Cubic Cs2InNiF6 from first principles

The starting structure is that of Cs2TlFeF6 (Fm-3m), with Fe replaced by Ni, and Tl replaced by In.

VASP relaxed the atoms and the lattice in PBE+U, with PBE PAW potentials (F, Ni_pv, In_d, Cs_sv), a 520 eV cutoff, Gaussian smearing of 0.05 eV, U = 6.2 eV on Ni d and 5×5×5 k-points along the computed cell's own vectors. r2SCAN was run once at that geometry, with no U, from the same starting spins. The spins are collinear and spin–orbit coupling is left out, so no moment has an orbital part. An atom's moment is the part within a sphere round it, so the atoms' moments needn't add up to the cell's. In a test, such moments on V to Ni lay typically 0.2 to 0.4 μB from measured ordered moments. In a test, a search of spin orders like the one below ended with antiparallel spins for three in four known antiferromagnets, and with parallel ones for seven in eight ferromagnets.

Computing times, on virtual CPUs of a shared Intel Xeon server
Method | k-points | Work | Runs | Total CPU time
PBE+U (VASP) | 5×5×5 | 1 cell of 10 atoms, relaxed | 13 | 6 h
r2SCAN (VASP) | 5×5×5 | 1 cell of 10 atoms, fixed geometry | 1 | 15 min
A total includes any relaxation, mostly from another method's geometry, and further runs for band edges, spin states, other properties or references, whose cells and meshes can differ.

A machine-learned potential finds that the relaxed structure, once disturbed, distorts and gains about 40 meV per atom or more. In a metal, r2SCAN tends to overstate moments. The PBE+U formation energy is against the pure elements, each relaxed by the same method but with no U on Ni. It includes the fitted corrections of Wang et al. (2021) that the Materials Project uses: −0.462 eV for each F and −2.541 eV for each Ni. In a test on known compounds, such values lay typically 0.05 eV per atom from measured enthalpies, and over 0.18 in one case of ten. It doesn't show whether the crystal is stable against other compounds.

The crystal is cubic (Fm-3m). Its 10-atom cell in POSCAR format:
Cs2InNiF6
1.0
0 4.4443 4.4443
4.4443 0 4.4443
4.4443 4.4443 0
F Ni In Cs
6 1 1 2
Direct
0.2342 0.7658 0.2342
0.2342 0.7658 0.7658
0.7658 0.2342 0.2342
0.7658 0.7658 0.2342
0.2342 0.2342 0.7658
0.7658 0.2342 0.7658
0 0 0
0.5 0.5 0.5
0.25 0.25 0.25
0.75 0.75 0.75

Spin moments in μB, in the same order of atoms:
PBE+U: −0.02 −0.02 −0.02 −0.02 −0.02 −0.02 1.79 −0.31 0.00 0.00
r2SCAN: −0.02 −0.02 −0.02 −0.02 −0.02 −0.02 1.65 −0.40 0.00 0.00

Property | Method and value
Net spin moment of the 10-atom cell | PBE+U gives 1.24 μB, r2SCAN gives 1.02 μB
Formation energy | PBE+U gives −2.609 eV/atom
Volume | PBE+U gives 17.56 Å³ per atom

In PBE+U the state given has parallel spins, and no gap or one of under 0.1 eV. Its spins started with sizes of 1 μB on Ni. The crystal was first relaxed from a start with parallel spins, and two other patterns of signs were then tried at that geometry. The first state is the one given. The nearest other had antiparallel spins that cancel, and lay 32 meV per atom of Ni above it. An order that wasn't tried may lie lower. The relaxation kept the symmetry of the atoms and their starting spins. Any distortions of under 0.02 Å were then averaged out.